Relaxed structures: HfSn2S6

Sheets with different numbers of (0001) layers were taken from layered HfSn2S6, stacked as in the bulk. Each sheet stands free in vacuum, and its atoms and in-plane lattice relaxed.

A sheet of HfSn2S6 (R-3), 1 layer, relaxed in PBE+D3(BJ) (VASP):
9
Lattice="6.3352 0 0 -3.1676 5.4865 0 0 0 15.9463" pbc="T T F"
S 4.22 0.006 6.496
S 1.062 1.829 6.496
S 4.22 3.652 6.496
Sn 0 0 7.973
Hf 3.168 1.829 7.973
Sn 0 3.658 7.973
S 2.115 0.006 9.45
S 5.273 1.829 9.45
S 2.115 3.652 9.45

A sheet of HfSn2S6 (R-3), 2 layers, relaxed in PBE+D3(BJ) (VASP):
18
Lattice="6.3333 0 0 -3.1667 5.4848 0 0 0 21.7835" pbc="T T F"
S 4.21 0.015 6.477
S 1.074 1.831 6.477
S 4.215 3.639 6.477
Sn 0 0 7.931
Sn 0 3.657 7.939
Hf 3.167 1.828 7.997
S -1.052 1.825 9.429
S 2.112 3.662 9.429
S -1.061 5.483 9.429
S 4.219 0.004 12.355
S 1.061 1.83 12.355
S 4.221 3.652 12.355
Hf 0 0 13.787
Sn 0 3.657 13.844
Sn 3.167 1.828 13.852
S -1.044 1.813 15.307
S 2.118 3.674 15.307
S -1.074 5.482 15.307
